Relaxed structures: Hf2Zr2VS10

In Hf2Zr2VS10, one S atom in 30 (site 2 of 10) was replaced by Cl, As or Br. All runs used one cell of 45 atoms, in which the atoms and the lattice relaxed.

Hf2Zr2VS10 (P3m1), spin-polarized, relaxed in r2SCAN+D3(BJ):
{"group": "P3m1", "cell": {"a": 3.594, "c": 28.875}, "sites": [["Hf", "1a", 0, 0, 0.5938], ["Hf", "1a", 0, 0, 0.798], ["S", "1b", "1/3", "2/3", 0.0533], ["S", "1b", "1/3", "2/3", 0.2573], ["S", "1b", "1/3", "2/3", 0.4439], ["S", "1b", "1/3", "2/3", 0.6441], ["S", "1b", "1/3", "2/3", 0.8483], ["S", "1c", "2/3", "1/3", 0.1551], ["S", "1c", "2/3", "1/3", 0.3559], ["S", "1c", "2/3", "1/3", 0.5435], ["S", "1c", "2/3", "1/3", 0.7477], ["S", "1c", "2/3", "1/3", 0.951], ["V", "1a", 0, 0, 0.3999], ["Zr", "1a", 0, 0, 0.0022], ["Zr", "1a", 0, 0, 0.2062]]}

Hf2Zr2VS10 (P3m1), spin-polarized, relaxed in rVV10:
{"group": "P3m1", "cell": {"a": 3.627, "c": 28.882}, "sites": [["Hf", "1a", 0, 0, 0.5946], ["Hf", "1a", 0, 0, 0.798], ["S", "1b", "1/3", "2/3", 0.0536], ["S", "1b", "1/3", "2/3", 0.2573], ["S", "1b", "1/3", "2/3", 0.4449], ["S", "1b", "1/3", "2/3", 0.6456], ["S", "1b", "1/3", "2/3", 0.849], ["S", "1c", "2/3", "1/3", 0.1538], ["S", "1c", "2/3", "1/3", 0.3552], ["S", "1c", "2/3", "1/3", 0.5436], ["S", "1c", "2/3", "1/3", 0.747], ["S", "1c", "2/3", "1/3", 0.9501], ["V", "1a", 0, 0, 0.4], ["Zr", "1a", 0, 0, 0.0018], ["Zr", "1a", 0, 0, 0.2056]]}

Cl substituting for S (site 2 of 10) in Hf2Zr2VS10 (P3m1), 1 in 30, spin-polarized, relaxed in r2SCAN+D3(BJ):
{"group": "P31m", "cell": {"a": 6.211, "c": 28.993}, "sites": [["Cl", "1a", 0, 0, 0.0508], ["Hf", "3c", 0, 0.3333, 0.2026], ["Hf", "3c", 0, 0.3333, 0.4059], ["S", "1a", 0, 0, 0.2525], ["S", "1a", 0, 0, 0.4558], ["S", "1a", 0, 0, 0.6443], ["S", "1a", 0, 0, 0.8455], ["S", "2b", "1/3", "2/3", 0.049], ["S", "2b", "1/3", "2/3", 0.2525], ["S", "2b", "1/3", "2/3", 0.4558], ["S", "2b", "1/3", "2/3", 0.6444], ["S", "2b", "1/3", "2/3", 0.8456], ["S", "3c", 0, 0.6665, 0.1521], ["S", "3c", 0, 0.6666, 0.5561], ["S", "3c", 0, 0.6667, 0.7434], ["S", "3c", 0, 0.6667, 0.3554], ["S", "3c", 0, 0.672, 0.9462], ["V", "3c", 0, 0.334, 0.6001], ["Zr", "3c", 0, 0.3334, 0.7941], ["Zr", "3c", 0, 0.3493, 0.9963]]}

Cl substituting for S (site 2 of 10) in Hf2Zr2VS10 (P3m1), 1 in 30, spin-polarized, relaxed in rVV10:
{"group": "P31m", "cell": {"a": 6.273, "c": 28.987}, "sites": [["Cl", "1a", 0, 0, 0.9483], ["Hf", "3c", 0, 0.6667, 0.5945], ["Hf", "3c", 0, 0.6667, 0.7974], ["S", "1a", 0, 0, 0.1537], ["S", "1a", 0, 0, 0.3551], ["S", "1a", 0, 0, 0.5439], ["S", "1a", 0, 0, 0.7468], ["S", "2b", "1/3", "2/3", 0.1536], ["S", "2b", "1/3", "2/3", 0.3551], ["S", "2b", "1/3", "2/3", 0.5439], ["S", "2b", "1/3", "2/3", 0.7468], ["S", "2b", "1/3", "2/3", 0.9499], ["S", "3c", 0, 0.3271, 0.054], ["S", "3c", 0, 0.3333, 0.6457], ["S", "3c", 0, 0.3333, 0.4448], ["S", "3c", 0, 0.3333, 0.257], ["S", "3c", 0, 0.3336, 0.8486], ["V", "3c", 0, 0.6664, 0.4001], ["Zr", "3c", 0, 0.6495, 0.0034], ["Zr", "3c", 0, 0.6666, 0.2057]]}

As substituting for S (site 2 of 10) in Hf2Zr2VS10 (P3m1), 1 in 30, spin-polarized, relaxed in r2SCAN+D3(BJ):
{"group": "P31m", "cell": {"a": 6.224, "c": 28.751}, "sites": [["As", "1a", 0, 0, 0.0553], ["Hf", "3c", 0, 0.3333, 0.2014], ["Hf", "3c", 0, 0.3333, 0.4058], ["S", "1a", 0, 0, 0.252], ["S", "1a", 0, 0, 0.4562], ["S", "1a", 0, 0, 0.6445], ["S", "1a", 0, 0, 0.8458], ["S", "2b", "1/3", "2/3", 0.0489], ["S", "2b", "1/3", "2/3", 0.2519], ["S", "2b", "1/3", "2/3", 0.4562], ["S", "2b", "1/3", "2/3", 0.6447], ["S", "2b", "1/3", "2/3", 0.8458], ["S", "3c", 0, 0.6664, 0.5562], ["S", "3c", 0, 0.6666, 0.3553], ["S", "3c", 0, 0.6666, 0.7431], ["S", "3c", 0, 0.6676, 0.1509], ["S", "3c", 0, 0.6681, 0.9456], ["V", "3c", 0, 0.3342, 0.6003], ["Zr", "3c", 0, 0.3333, 0.7945], ["Zr", "3c", 0, 0.3341, 0.9972]]}

As substituting for S (site 2 of 10) in Hf2Zr2VS10 (P3m1), 1 in 30, spin-polarized, relaxed in rVV10:
{"group": "P31m", "cell": {"a": 6.282, "c": 28.815}, "sites": [["As", "1a", 0, 0, 0.9436], ["Hf", "3c", 0, 0.6667, 0.5947], ["Hf", "3c", 0, 0.6667, 0.7982], ["S", "1a", 0, 0, 0.1534], ["S", "1a", 0, 0, 0.3549], ["S", "1a", 0, 0, 0.5436], ["S", "1a", 0, 0, 0.7471], ["S", "2b", "1/3", "2/3", 0.1534], ["S", "2b", "1/3", "2/3", 0.3548], ["S", "2b", "1/3", "2/3", 0.5436], ["S", "2b", "1/3", "2/3", 0.7472], ["S", "2b", "1/3", "2/3", 0.9504], ["S", "3c", 0, 0.3318, 0.0549], ["S", "3c", 0, 0.3322, 0.8495], ["S", "3c", 0, 0.3333, 0.4447], ["S", "3c", 0, 0.3334, 0.2571], ["S", "3c", 0, 0.3334, 0.6458], ["V", "3c", 0, 0.6664, 0.3998], ["Zr", "3c", 0, 0.6656, 0.0028], ["Zr", "3c", 0, 0.6667, 0.2052]]}

Br substituting for S (site 2 of 10) in Hf2Zr2VS10 (P3m1), 1 in 30, spin-polarized, relaxed in r2SCAN+D3(BJ):
{"group": "P31m", "cell": {"a": 6.218, "c": 29.1}, "sites": [["Br", "1a", 0, 0, 0.9451], ["Hf", "3c", 0, 0.6667, 0.5933], ["Hf", "3c", 0, 0.6668, 0.7956], ["S", "1a", 0, 0, 0.1558], ["S", "1a", 0, 0, 0.3561], ["S", "1a", 0, 0, 0.5436], ["S", "1a", 0, 0, 0.746], ["S", "2b", "1/3", "2/3", 0.1557], ["S", "2b", "1/3", "2/3", 0.356], ["S", "2b", "1/3", "2/3", 0.5436], ["S", "2b", "1/3", "2/3", 0.746], ["S", "2b", "1/3", "2/3", 0.9533], ["S", "3c", 0, 0.3265, 0.0555], ["S", "3c", 0, 0.3333, 0.6436], ["S", "3c", 0, 0.3333, 0.2574], ["S", "3c", 0, 0.3335, 0.4438], ["S", "3c", 0, 0.334, 0.8459], ["V", "3c", 0, 0.6658, 0.4], ["Zr", "3c", 0, 0.6496, 0.0059], ["Zr", "3c", 0, 0.6666, 0.207]]}

Br substituting for S (site 2 of 10) in Hf2Zr2VS10 (P3m1), 1 in 30, spin-polarized, relaxed in rVV10:
{"group": "P31m", "cell": {"a": 6.28, "c": 29.095}, "sites": [["Br", "1a", 0, 0, 0.944], ["Hf", "3c", 0, 0.6667, 0.5938], ["Hf", "3c", 0, 0.6668, 0.7957], ["S", "1a", 0, 0, 0.155], ["S", "1a", 0, 0, 0.3555], ["S", "1a", 0, 0, 0.5434], ["S", "1a", 0, 0, 0.7454], ["S", "2b", "1/3", "2/3", 0.1549], ["S", "2b", "1/3", "2/3", 0.3555], ["S", "2b", "1/3", "2/3", 0.5434], ["S", "2b", "1/3", "2/3", 0.7454], ["S", "2b", "1/3", "2/3", 0.9521], ["S", "3c", 0, 0.3255, 0.0557], ["S", "3c", 0, 0.3333, 0.6447], ["S", "3c", 0, 0.3333, 0.2578], ["S", "3c", 0, 0.3333, 0.4447], ["S", "3c", 0, 0.3342, 0.8467], ["V", "3c", 0, 0.6664, 0.4002], ["Zr", "3c", 0, 0.6481, 0.0055], ["Zr", "3c", 0, 0.6666, 0.2067]]}
